Relaxed structures: LaYAl2O6

In LaYAl2O6, one Al atom in 8 was replaced by Mg, Si or Sn. All runs used one cell of 40 atoms, in which the atoms and the lattice relaxed.

Si substituting for Al in LaYAl2O6 (R32), 1 in 8, spin-polarized, relaxed in PBE:
{"group": "R3", "cell": {"a": 10.677, "c": 13.025}, "sites": [["Al", "3a", 0, 0, 0.2512], ["Al", "9b", 0.1669, 0.3339, 0.0833], ["Al", "9b", 0.1671, 0.8327, 0.5827], ["La", "3a", 0, 0, 0.4976], ["La", "9b", 0.0009, 0.5014, 0.5009], ["O", "9b", 0.0019, 0.2806, 0.9961], ["O", "9b", 0.0056, 0.2334, 0.4962], ["O", "9b", 0.0555, 0.8965, 0.6698], ["O", "9b", 0.0585, 0.1653, 0.1655], ["O", "9b", 0.0675, 0.6735, 0.1751], ["O", "9b", 0.1158, 0.6705, 0.669], ["O", "9b", 0.1607, 0.0643, 0.8284], ["O", "9b", 0.1666, 0.12, 0.334], ["Si", "3a", 0, 0, 0.7506], ["Y", "3a", 0, 0, 0.0102], ["Y", "9b", 0.1667, 0.3372, 0.3293]]}

Sn substituting for Al in LaYAl2O6 (R32), 1 in 8, spin-polarized, relaxed in PBE:
{"group": "R3", "cell": {"a": 10.886, "c": 13.207}, "sites": [["Al", "3a", 0, 0, 0.2488], ["Al", "9b", 0.0015, 0.4999, 0.7509], ["Al", "9b", 0.1667, 0.8313, 0.5828], ["La", "3a", 0, 0, 0.4995], ["La", "9b", 0.1677, 0.8241, 0.8304], ["O", "9b", 0.0128, 0.7993, 0.993], ["O", "9b", 0.0147, 0.7316, 0.4827], ["O", "9b", 0.0322, 0.8389, 0.664], ["O", "9b", 0.051, 0.3742, 0.6777], ["O", "9b", 0.0723, 0.1727, 0.1742], ["O", "9b", 0.1147, 0.4424, 0.1742], ["O", "9b", 0.1662, 0.1006, 0.334], ["O", "9b", 0.1683, 0.0438, 0.842], ["Sn", "3a", 0, 0, 0.7375], ["Y", "3a", 0, 0, 0.9808], ["Y", "9b", 0.0239, 0.5073, 0.0052]]}
